Relaxed structures: BiAsN2F2

In a sheet of BiAsN2F2, every As atom was replaced by P or Sb. Each began in the structure of BiAsN2F2, and the atoms and the in-plane lattice relaxed within its symmetry.

A sheet of BiAsN2F2, relaxed in PBEsol (GPAW) (doubtful):
12
Lattice="5.8576 0.0467 0 -0.6103 5.1124 0 0 0 17.6731" pbc="T T F"
F 3.214 0.533 6.498
F 4.962 4.65 6.498
As 4.393 0.035 7.728
Bi 1.159 2.568 7.714
N 5.158 1.395 8.472
N 3.018 3.787 8.472
N 2.229 1.372 9.201
N 0.089 3.764 9.201
As 1.464 0.012 9.945
Bi 4.088 2.591 9.959
F 0.285 0.509 11.176
F 2.034 4.627 11.176

A sheet of BiPN2F2, relaxed in PBEsol (GPAW) (doubtful):
12
Lattice="5.9801 -0.1553 0 -0.7988 4.957 0 0 0 17.6033" pbc="T T F"
F 3.372 0.304 6.544
F 4.799 4.42 6.544
P 4.485 -0.116 7.624
Bi 1.096 2.44 7.779
N 5.092 1.139 8.35
N 3.079 3.585 8.35
N 2.102 1.217 9.254
N 0.089 3.662 9.254
Bi 4.086 2.362 9.824
P 1.495 -0.039 9.979
F 0.382 0.381 11.059
F 1.809 4.498 11.059

A sheet of BiSbN2F2, relaxed in PBEsol (GPAW):
12
Lattice="5.4278 0.8559 0 0.1321 5.5242 0 0 0 17.9942" pbc="T T F"
F 3.13 1.446 6.652
F 5.144 5.362 6.652
Bi 1.423 2.976 7.765
Sb 4.071 0.642 8.202
N 5.353 2.184 8.652
N 2.921 4.624 8.652
N 2.639 1.756 9.342
N 0.207 4.196 9.342
Sb 1.357 0.214 9.792
Bi 4.137 3.404 10.23
F 0.416 1.018 11.342
F 2.43 4.934 11.342

A sheet of BiSbN2F2, held on the lattice of BiAsN2F2, relaxed in PBEsol (GPAW) (doubtful):
12
Lattice="5.8575 0.0466 0 -0.6103 5.1121 0 0 0 17.6731" pbc="T T F"
F 3.317 0.759 6.367
F 4.859 4.422 6.367
Bi 1.159 2.568 7.634
Sb 4.393 0.035 7.797
N 5.429 1.37 8.711
N 2.747 3.812 8.711
N 2.5 1.347 8.963
N -0.182 3.788 8.963
Sb 1.464 0.012 9.876
Bi 4.088 2.591 10.039
F 0.388 0.736 11.306
F 1.93 4.399 11.306
